Hexagonal Mg4PtAgGe2 from first principles

This crystal was built from Mg4PtPdGe2 (P-6m2) by replacing Pd by Ag.

We optimised the atoms and lattice with plane-wave r2SCAN in our DFT code, keeping the symmetry. For comparison we relaxed it with PBEsol (our DFT code), the machine-learned potential PET-OMat-S and BEEF-vdW (VASP).

Computing times, on virtual CPUs of a shared Intel Xeon server
Method | k-points | One run
r2SCAN (our DFT code) | 9×9×4 | 84 s on 1 CPU
r2SCAN (VASP) | 9×9×4 | not given
PBEsol (our DFT code) | 9×9×4 | 39 s on 1 CPU
BEEF-vdW (VASP) | 9×9×4 | not given
r2SCAN+SOC (our DFT code) | 9×9×4 | 2 min on 2 CPUs
HSE06 (our DFT code) | 7×7×3 | 65 s on 4 CPUs
PET-OMat-S | n/a | under 1 s on 1 CPU
One run is the wall time to compute the 8-atom cell from scratch, at fixed geometry with those k-points, plus any analysis of its bands, orbitals and charges, which differs between methods.

A machine-learned potential finds that this structure, once disturbed, distorts and gains at least 35 meV per atom. BEEF-vdW is a GGA with nonlocal correlation for dispersion forces, fitted with surface chemistry in mind. The density of states is a broadened average over interpolated bands, and can be 20% or more from the value at the Fermi level itself.

The crystal is hexagonal, P-6m2 (No. 187), with a = 4.436 Å, c = 8.704 Å. Its sites are Mg 2i (2/3, 1/3, 0.340), 2g (0, 0, 0.174); Ge 1c (1/3, 2/3, 0), 1d (1/3, 2/3, 1/2); Ag 1e (2/3, 1/3, 0); Pt 1b (0, 0, 1/2).

Formation energy (eV/atom): r2SCAN gives −0.270, PBEsol gives −0.297, PET-OMat-S gives −0.271, BEEF-vdW gives −0.216
Volume per atom (Å³): r2SCAN gives 18.54, PBEsol gives 18.40, PET-OMat-S gives 18.96, BEEF-vdW gives 19.46
Bulk modulus (GPa): PBEsol gives 75, PET-OMat-S gives 69
Density of states at E_F (states/eV per atom): r2SCAN gives 0.33, PBEsol gives 0.36, BEEF-vdW gives 0.37
Highest phonon at Γ (cm⁻¹): PBEsol gives 312, PET-OMat-S gives 303

It has no band gap in r2SCAN. It has none in HSE06 either.

At 0 K, PBEsol finds it unstable, with imaginary vibration at the zone centre (down to 40i cm⁻¹).